Trigonal In2Al2O3S3 from first principles

The starting structure is that of Al2O3 (R-3c), with half of the Al replaced by In and half of the O replaced by S in one ordered arrangement.

PBE: plane-wave DFT (VASP), gave the structure
MACE-MPA-0: machine-learned potential, relaxed for itself

Computing times, on virtual CPUs of a shared server
Method | k-points | One run
PBE (VASP) | 6×6×6 | 3.5 min on 2 CPUs
r2SCAN (VASP) | 6×6×6 | 4.9 min on 4 CPUs
MACE-MPA-0 | n/a | under 1 s on 1 CPU
One run is the wall time to compute the 10-atom cell from scratch, at fixed geometry with those k-points, plus any analysis of its bands, orbitals and charges, which differs between methods.

A machine-learned potential finds that this structure, once disturbed, distorts and gains at least 223 meV per atom. The density of states is a broadened average over interpolated bands, and can be 20% or more from the value at the Fermi level itself. The formation energy's elemental references include the S8 molecule.

The crystal is trigonal (R3). Its primitive cell in extended XYZ format, in Å:
10
Lattice="2.8902 1.6686 5.1954 -2.8902 1.6686 5.1954 0 -3.3373 5.1954" pbc="T T T"
O -2.333 0.065 9.18
O 1.11 -2.053 9.18
O 1.223 1.988 9.18
Al 0 0 4.989
Al 0 0 13.72
S -0.601 1.682 6.584
S -1.157 -1.362 6.584
S 1.758 -0.321 6.584
In 0 0 2.104
In 0 0 9.825

Property | PBE | MACE-MPA-0
Formation energy (eV/atom) | −1.245 | −1.342
Volume per atom (Å³) | 15.03 | 14.62
Bulk modulus (GPa) | n/a | 87
Density of states at E_F (states/eV per atom) | 0.16 | n/a

It has no band gap in PBE, and the states at the Fermi level are mainly S p.

At 0 K, MACE-MPA-0 finds it unstable, with imaginary vibration in a supercell of 80 atoms (down to 36i cm⁻¹).